Computed properties of TiMo5NiPt (Pmm2)

TiMo5NiPt was derived from TiTa5Pt2 (P-4m2) by replacing 50% of the Pt by Ni in an ordered pattern, then replacing Ta by Mo.

Structure relaxed by r2SCAN in our DFT code. Relaxed separately: the hybrid HSE06 (our DFT code) and the machine-learned potential SevenNet-0.

Computing times, on virtual CPUs of a shared AMD EPYC server
Method | k-points | One run
r2SCAN (our DFT code) | 7×7×7 | 97 s on 1 CPU
r2SCAN (VASP) | 7×7×7 | not given
r2SCAN+rVV10 (our DFT code) | 7×7×7 | 2.8 min on 1 CPU
HSE06 (our DFT code) | 6×6×6 | 1.8 min on 4 CPUs
SevenNet-0 | n/a | under 1 s on 1 CPU
One run is the wall time to compute the 8-atom cell from scratch, at fixed geometry with those k-points, plus any analysis of its bands, orbitals and charges, which differs between methods.

The properties listed below are for a state with no moment on Ni. HSE06 tends to make a metal's bands too wide and its moments too large, so a GGA is often nearer to measurement. The density of states is a broadened average over interpolated bands, and can be 20% or more from the value at the Fermi level itself.

Property | r2SCAN | HSE06 | SevenNet-0
Formation energy (eV/atom) | −0.121 | −0.061 | −0.278
Volume per atom (Å³) | 14.99 | 14.82 | 15.45
Bulk modulus (GPa) | n/a | n/a | 244
Density of states at E_F (states/eV per atom) | 1.08 | 0.74 | n/a

It has no band gap in r2SCAN, and the states at the Fermi level are mainly Mo d. It has none in HSE06 either.

At 0 K, SevenNet-0 finds no imaginary vibration in a supercell of 64 atoms.

The crystal is orthorhombic (Pmm2). Its primitive cell in POSCAR format:
TiMo5NiPt
1.0
4.9421 0 0
0 4.9234 0
0 0 4.9296
Ti Mo Ni Pt
1 5 1 1
Direct
0 0 0.997
0 0 0.5038
0.5 0.2427 0.2605
0.253 0.5 0.7397
0.5 0.7573 0.2605
0.747 0.5 0.7397
0.5 0 0.767
0 0.5 0.2317